Relaxed structures: HfTi3N4

In HfTi3N4, one N atom in 16 (next to 3 Hf and 3 Ti) was replaced by C or O. All runs used one cell of 32 atoms, in which the atoms and the lattice relaxed.

C substituting for N (next to 3 Hf and 3 Ti) in HfTi3N4 (R-3m), 1 in 16, relaxed in r2SCAN (VASP):
{"group": "R3m", "cell": {"a": 6.129, "c": 29.812}, "sites": [["C", "3a", 0, 0, 0.6219], ["Hf", "3a", 0, 0, 0.9999], ["Hf", "9b", 0.1673, 0.3346, 0.3331], ["N", "3a", 0, 0, 0.1261], ["N", "3a", 0, 0, 0.3781], ["N", "3a", 0, 0, 0.8734], ["N", "9b", 0.0003, 0.5001, 0.6225], ["N", "9b", 0.0013, 0.5006, 0.8736], ["N", "9b", 0.1667, 0.3335, 0.4596], ["N", "9b", 0.1674, 0.3349, 0.711], ["Ti", "3a", 0, 0, 0.2473], ["Ti", "3a", 0, 0, 0.5], ["Ti", "3a", 0, 0, 0.7526], ["Ti", "9b", 0.0003, 0.5001, 0.7532], ["Ti", "9b", 0.0045, 0.5023, 0.2477], ["Ti", "9b", 0.1667, 0.3335, 0.833]]}

C substituting for N (next to 3 Hf and 3 Ti) in HfTi3N4 (R-3m), 1 in 16, relaxed in PBEsol (VASP):
{"group": "R3m", "cell": {"a": 6.084, "c": 29.606}, "sites": [["C", "3a", 0, 0, 0.3785], ["Hf", "3a", 0, 0, 0], ["Hf", "9b", 0.0006, 0.5003, 0.0001], ["N", "3a", 0, 0, 0.1267], ["N", "3a", 0, 0, 0.6213], ["N", "3a", 0, 0, 0.8738], ["N", "9b", 0.0001, 0.5001, 0.8737], ["N", "9b", 0.0011, 0.5005, 0.6218], ["N", "9b", 0.1668, 0.3337, 0.7114], ["N", "9b", 0.1672, 0.3344, 0.4598], ["Ti", "3a", 0, 0, 0.2473], ["Ti", "3a", 0, 0, 0.5001], ["Ti", "3a", 0, 0, 0.7528], ["Ti", "9b", 0.0002, 0.5001, 0.5003], ["Ti", "9b", 0.1668, 0.3335, 0.5802], ["Ti", "9b", 0.1683, 0.3367, 0.0858]]}

O substituting for N (next to 3 Hf and 3 Ti) in HfTi3N4 (R-3m), 1 in 16, relaxed in r2SCAN (VASP):
{"group": "R3m", "cell": {"a": 6.122, "c": 29.809}, "sites": [["Hf", "3a", 0, 0, 0.9998], ["Hf", "9b", 0.1698, 0.3396, 0.3323], ["N", "3a", 0, 0, 0.128], ["N", "3a", 0, 0, 0.6217], ["N", "3a", 0, 0, 0.8736], ["N", "9b", 0.0001, 0.5001, 0.3774], ["N", "9b", 0.0029, 0.5015, 0.1255], ["N", "9b", 0.1671, 0.3342, 0.2073], ["N", "9b", 0.1677, 0.3355, 0.9559], ["O", "3a", 0, 0, 0.3768], ["Ti", "3a", 0, 0, 0.2469], ["Ti", "3a", 0, 0, 0.5001], ["Ti", "3a", 0, 0, 0.7528], ["Ti", "9b", 0, 0.5, 0.4997], ["Ti", "9b", 0.0191, 0.5095, 0.7541], ["Ti", "9b", 0.1674, 0.3349, 0.5813]]}

O substituting for N (next to 3 Hf and 3 Ti) in HfTi3N4 (R-3m), 1 in 16, relaxed in PBEsol (VASP):
{"group": "R3m", "cell": {"a": 6.075, "c": 29.602}, "sites": [["Hf", "3a", 0, 0, 0.9999], ["Hf", "9b", 0.1693, 0.3385, 0.3324], ["N", "3a", 0, 0, 0.1277], ["N", "3a", 0, 0, 0.6213], ["N", "3a", 0, 0, 0.8735], ["N", "9b", 0.0004, 0.5002, 0.3779], ["N", "9b", 0.0026, 0.5013, 0.1257], ["N", "9b", 0.1671, 0.3342, 0.2072], ["N", "9b", 0.1674, 0.3348, 0.9553], ["O", "3a", 0, 0, 0.3778], ["Ti", "3a", 0, 0, 0.2469], ["Ti", "3a", 0, 0, 0.4999], ["Ti", "3a", 0, 0, 0.7529], ["Ti", "9b", 0.0002, 0.5001, 0.4998], ["Ti", "9b", 0.0174, 0.5087, 0.754], ["Ti", "9b", 0.1674, 0.3349, 0.5811]]}
